Relaxed structures: MgAl2Se4

One point defect at a time was put into MgAl2Se4: Al-on-Mg antisite; Se vacancy; Se interstitial. The perfect cell has 56 atoms. Its lattice was held, and the atoms relaxed.

A neutral Al-on-Mg antisite in MgAl2Se4 (I-4), 56-atom cell, relaxed in r2SCAN:
{"group": "I-4", "cell": {"a": 11.541, "c": 21.5}, "sites": [["Al", "2a", 0, 0, 0], ["Al", "2c", 0, 0.5, 0.25], ["Al", "2d", 0, 0.5, 0.75], ["Al", "4e", 0, 0, 0.2518], ["Al", "8g", 0.001, 0.7488, 0.3754], ["Al", "8g", 0.0039, 0.2471, 0.8736], ["Al", "8g", 0.249, 0.7508, 0.0018], ["Mg", "2b", 0, 0, 0.5], ["Mg", "4f", 0, 0.5, 0.5012], ["Mg", "8g", 0.248, 0.2498, 0.2502], ["Se", "8g", 0.1155, 0.8797, 0.1847], ["Se", "8g", 0.117, 0.3806, 0.1829], ["Se", "8g", 0.1171, 0.6215, 0.8168], ["Se", "8g", 0.118, 0.1184, 0.3181], ["Se", "8g", 0.124, 0.8747, 0.9367], ["Se", "8g", 0.1298, 0.6316, 0.0666], ["Se", "8g", 0.1318, 0.3675, 0.9324], ["Se", "8g", 0.1341, 0.8657, 0.4341]]}

A neutral Al-on-Mg antisite in MgAl2Se4 (I-4), 56-atom cell, relaxed in PBEsol:
{"group": "I-4", "cell": {"a": 11.454, "c": 21.315}, "sites": [["Al", "2a", 0, 0, 0], ["Al", "2c", 0, 0.5, 0.25], ["Al", "2d", 0, 0.5, 0.75], ["Al", "4e", 0, 0, 0.2518], ["Al", "8g", 0.0011, 0.7488, 0.3754], ["Al", "8g", 0.004, 0.2472, 0.8735], ["Al", "8g", 0.2489, 0.7508, 0.0021], ["Mg", "2b", 0, 0, 0.5], ["Mg", "4f", 0, 0.5, 0.5012], ["Mg", "8g", 0.248, 0.2498, 0.2505], ["Se", "8g", 0.1124, 0.8767, 0.1832], ["Se", "8g", 0.1143, 0.3776, 0.1816], ["Se", "8g", 0.1155, 0.8791, 0.6803], ["Se", "8g", 0.1189, 0.38, 0.6818], ["Se", "8g", 0.1227, 0.1267, 0.0646], ["Se", "8g", 0.1267, 0.6342, 0.0683], ["Se", "8g", 0.1293, 0.6347, 0.5693], ["Se", "8g", 0.1315, 0.1371, 0.5674]]}

A neutral Se vacancy in MgAl2Se4 (I-4), 56-atom cell, relaxed in r2SCAN:
55
Lattice="-11.5407 0 0 0 11.5407 0 5.7704 -5.7704 -10.7499" pbc="T T T"
Mg 5.77 -5.758 -10.748
Al -2.867 -2.862 -10.746
Mg -5.773 0.007 -10.739
Mg -0.023 0.016 -10.722
Al -2.884 2.905 -10.73
Se 4.215 -4.224 -9.377
Se 1.517 4.346 -9.427
Se -1.553 -4.262 -9.3
Se -4.276 -1.544 -9.289
Se 1.521 -1.527 -9.336
Se -1.548 1.529 -9.273
Se 4.225 1.525 -9.318
Se -4.265 4.251 -9.304
Al -2.916 -0.016 -8.052
Al 2.876 -0.018 -8.072
Al 2.904 5.776 -8.07
Al -2.912 5.747 -8.014
Se -1.423 -1.39 -6.77
Se -7.125 -1.341 -6.793
Se 1.309 1.318 -6.842
Se -4.426 1.388 -6.781
Se -7.168 4.379 -6.781
Se -1.302 4.416 -6.808
Se 1.381 7.141 -6.812
Se -4.419 6.833 -6.506
Mg -2.618 2.672 -5.552
Al 0.021 -0.071 -5.371
Mg 2.836 2.836 -5.442
Al 0.043 5.788 -5.356
Mg -8.59 8.602 -5.376
Al -5.807 0.033 -5.326
Mg -2.949 8.602 -5.336
Al -5.787 5.368 -4.999
Se 1.41 -1.4 -3.952
Se 1.391 4.39 -3.959
Se -4.437 -1.357 -3.922
Se -1.312 1.304 -3.895
Se -7.136 1.454 -3.941
Se -7.127 7.094 -3.889
Se -1.33 7.138 -3.935
Al -5.811 3.298 -3.025
Al 0.033 2.898 -2.68
Al -5.792 8.641 -2.673
Al 0.033 8.649 -2.676
Se -4.34 1.81 -1.644
Se -1.508 4.288 -1.484
Se -10.006 1.535 -1.419
Se -7.345 4.341 -1.421
Se -10.005 7.293 -1.402
Se -4.255 7.272 -1.438
Se -7.285 10.028 -1.415
Se -1.501 10.011 -1.44
Mg -5.749 0.161 -0.151
Al -2.91 2.925 -0.085
Al -2.891 8.662 -0.02

A neutral Se vacancy in MgAl2Se4 (I-4), 56-atom cell, relaxed in PBEsol:
55
Lattice="-11.4545 0 0 0 11.4545 0 5.7272 -5.7272 -10.6574" pbc="T T T"
Al -2.825 -2.838 -10.651
Mg -0.018 0.017 -10.628
Se 4.219 -4.165 -9.26
Se 1.469 4.276 -9.315
Se -1.491 -4.219 -9.193
Se 1.478 -1.555 -9.224
Se -4.246 -1.538 -9.184
Se 4.233 1.535 -9.203
Se -1.492 1.566 -9.177
Se -4.26 4.179 -9.208
Al -2.882 0.027 -7.966
Al 2.856 -0.025 -7.998
Al -2.876 5.684 -7.951
Al 2.88 5.727 -8
Se -7.042 -1.378 -6.763
Se -1.374 -1.397 -6.758
Se 1.272 1.352 -6.828
Se -7.076 4.304 -6.761
Se 1.331 7.103 -6.78
Se -4.423 1.428 -6.721
Se -1.329 4.307 -6.708
Se -4.419 6.822 -6.51
Mg 2.815 2.812 -5.389
Al -5.767 0.025 -5.286
Al 0.004 -0.037 -5.335
Mg -2.815 2.799 -5.272
Al 0.024 5.728 -5.309
Mg -8.534 8.524 -5.319
Mg -2.918 8.55 -5.313
Al -5.7 5.321 -5.003
Se -4.363 -1.321 -3.865
Se 1.42 -1.34 -3.9
Se -7.111 1.407 -3.864
Se 1.419 4.393 -3.889
Se -1.359 7.064 -3.878
Se -1.347 1.291 -3.831
Se -7.077 6.981 -3.838
Al -5.737 3.236 -3.005
Al 0.035 2.877 -2.658
Al -5.729 8.561 -2.662
Al 0.027 8.597 -2.662
Se -4.259 1.75 -1.666
Se -7.293 4.332 -1.457
Se -1.528 4.293 -1.505
Se -4.179 7.174 -1.458
Se -7.257 9.973 -1.465
Se -1.525 9.972 -1.456
Se -9.892 1.499 -1.431
Se -9.896 7.208 -1.448
Mg -5.7 0.14 -0.168
Al -2.877 2.904 -0.08
Mg -11.449 0.012 -0.001
Mg -11.447 5.739 0.001
Al -8.586 8.606 0
Al -2.862 8.587 -0.016

A neutral Se interstitial in MgAl2Se4 (I-4), 56-atom cell, relaxed in r2SCAN:
57
Lattice="-11.5407 0 0 0 11.5407 0 5.7704 -5.7704 -10.7499" pbc="T T T"
Mg -0.012 -5.742 -10.747
Al 2.892 -2.842 -10.729
Mg -0.041 -0.005 -10.626
Al 2.758 2.718 -10.633
Al -2.903 2.878 -10.645
Mg -5.782 0.032 -10.506
Se 4.282 -4.296 -9.43
Se -1.522 -4.172 -9.351
Se -4.311 4.388 -9.422
Se 1.511 -1.544 -9.259
Se 1.493 4.247 -9.317
Se -4.198 -1.53 -9.211
Se -1.517 1.551 -9.179
Se 4.152 1.501 -9.131
Al 2.924 5.757 -8.124
Al -2.944 5.881 -8.144
Al 2.839 -0.078 -7.905
Al -2.844 -0.011 -7.941
Se -1.404 4.502 -6.935
Se 1.383 7.16 -6.936
Se -7.086 -1.429 -6.774
Se -4.465 1.311 -6.771
Se -7.134 4.412 -6.811
Se -4.439 7.181 -6.783
Se -1.358 -1.355 -6.639
Se 1.347 1.171 -6.552
Mg -3.144 3.142 -5.602
Al 0.016 5.817 -5.495
Mg 2.859 2.886 -5.375
Al -5.819 5.813 -5.376
Mg -8.626 8.572 -5.42
Al -5.812 -0.033 -5.294
Mg -2.916 8.652 -5.296
Al -0.073 -0.151 -4.973
Se -1.131 2.137 -4.372
Se 1.494 4.641 -4.014
Se -1.341 7.067 -3.976
Se -4.487 -1.421 -3.859
Se -7.145 1.398 -3.906
Se -4.452 4.492 -3.923
Se -7.191 7.096 -3.909
Se 1.501 -1.574 -3.827
Se -1.515 0.175 -2.95
Al -5.8 2.948 -2.672
Al 0.151 8.388 -2.661
Al 0.108 3.26 -2.641
Al -5.847 8.602 -2.629
Se -9.985 1.725 -1.524
Se -4.291 1.61 -1.404
Se -7.29 4.35 -1.426
Se -4.322 7.206 -1.395
Se -1.518 4.402 -1.321
Se -9.927 7.12 -1.267
Se -7.307 9.984 -1.346
Se -1.358 9.582 -1.225
Mg -0.05 0.094 -0.351
Al -8.633 2.986 -0.004

A neutral Se interstitial in MgAl2Se4 (I-4), 56-atom cell, relaxed in PBEsol:
57
Lattice="-11.4545 0 0 0 11.4545 0 5.7272 -5.7272 -10.6574" pbc="T T T"
Mg -0.012 -5.694 -10.642
Al 2.873 -2.827 -10.636
Mg -0.044 -0.006 -10.534
Al 2.715 2.687 -10.539
Al -2.883 2.859 -10.54
Mg -5.74 0.031 -10.414
Se 4.287 -4.236 -9.308
Se -4.314 4.34 -9.301
Se -1.475 -4.094 -9.238
Se 1.471 -1.566 -9.152
Se 1.442 4.183 -9.192
Se -4.195 -1.559 -9.11
Se -1.472 1.57 -9.062
Se 4.149 1.528 -9.026
Al -2.919 5.854 -8.07
Al 2.907 5.707 -8.049
Al -2.821 -0.02 -7.876
Al 2.828 -0.082 -7.84
Se -1.366 4.437 -6.914
Se 1.338 7.131 -6.913
Se -6.992 -1.461 -6.757
Se -4.485 1.316 -6.775
Se -7.045 4.343 -6.77
Se -4.436 7.17 -6.742
Se -1.313 -1.376 -6.604
Se 1.31 1.178 -6.521
Mg -3.165 3.137 -5.6
Al 0.016 5.764 -5.445
Mg 2.887 8.507 -5.388
Al -5.77 -0.039 -5.251
Mg 2.831 2.864 -5.325
Al -5.777 5.775 -5.318
Mg -2.891 8.594 -5.235
Al -0.074 -0.144 -4.921
Se -1.144 2.126 -4.371
Se -4.382 4.489 -3.856
Se 1.517 4.639 -3.948
Se -1.358 6.978 -3.908
Se 1.531 -1.527 -3.763
Se -4.419 -1.37 -3.781
Se -7.124 1.354 -3.843
Se -7.181 7.018 -3.842
Se -1.514 0.166 -2.891
Al -5.756 2.924 -2.65
Al 0.099 3.226 -2.626
Al 0.172 8.316 -2.648
Al -5.814 8.545 -2.606
Se -9.874 1.678 -1.561
Se -7.266 4.358 -1.457
Se -4.228 1.561 -1.423
Se -4.268 7.117 -1.425
Se -7.287 9.947 -1.352
Se -1.539 4.398 -1.338
Se -9.81 7.028 -1.273
Se -1.346 9.519 -1.217
Mg -0.036 0.11 -0.342
Al -8.566 2.966 -0.02
